Relaxed structures: Hf5Nb3N8

One point defect at a time was put into Hf5Nb3N8: Nb vacancy (site 1 of 2); Nb-on-Hf antisite (site 2 of 3). The perfect cell has 32 atoms. Its lattice was held, and the atoms relaxed.

A neutral Nb vacancy (site 1 of 2) in Hf5Nb3N8 (P2/m), 32-atom cell, relaxed in PBE (VASP):
{"group": "C2/m", "cell": {"a": 12.855, "b": 8.968, "c": 7.095, "beta": 117.11}, "sites": [["Hf", "4i", 0.1202, 0.5, 0.4828], ["Hf", "4i", 0.125, 0, 0.4853], ["Hf", "4i", 0.2499, 0.5, 0.9991], ["Hf", "8j", 0.06, 0.247, 0.7668], ["N", "4e", 0.25, 0.25, 0], ["N", "4g", 0, 0.2474, 0], ["N", "4i", 0.0659, 0, 0.7394], ["N", "4i", 0.0675, 0.5, 0.7467], ["N", "4i", 0.1911, 0.5, 0.2517], ["N", "4i", 0.1948, 0, 0.2553], ["N", "8j", 0.1189, 0.2499, 0.499], ["Nb", "2b", 0, 0.5, 0], ["Nb", "8j", 0.1926, 0.24, 0.2676]]}

A neutral Nb-on-Hf antisite (site 2 of 3) in Hf5Nb3N8 (P2/m), 32-atom cell, relaxed in PBE (VASP):
32
Lattice="3.2239 0 6.3206 -6.4273 4.4842 -0.0101 -6.4273 -4.4842 -0.0101" pbc="T T T"
N -3.205 -2.237 0.007
Nb -6.472 0 0.029
N -3.205 2.237 0.007
Nb -0.032 0 0.143
Hf -4.854 -2.253 1.504
Hf -4.854 2.253 1.504
N -11.171 0 1.585
N -8.101 0 1.585
N -4.775 0 1.599
N -1.738 0 1.553
Nb -7.989 -2.252 1.71
Nb -7.989 2.252 1.71
Nb -0.056 0 2.996
N -3.281 -2.241 3.129
Hf -6.451 0 3.064
N -3.281 2.241 3.129
N -6.311 -2.246 3.167
Hf -9.605 0 3.209
Hf -3.174 0 3.24
N -6.311 2.246 3.167
Nb -1.577 -2.241 4.585
Nb -1.577 2.241 4.585
N -8.016 0 4.75
N -4.863 0 4.683
N -1.575 0 4.721
N 1.594 0 4.727
Hf -4.777 -2.253 4.803
Hf -4.777 2.253 4.803
N -3.189 -2.249 6.296
Hf -6.39 0 6.284
Hf -0.048 0 6.259
N -3.189 2.249 6.296
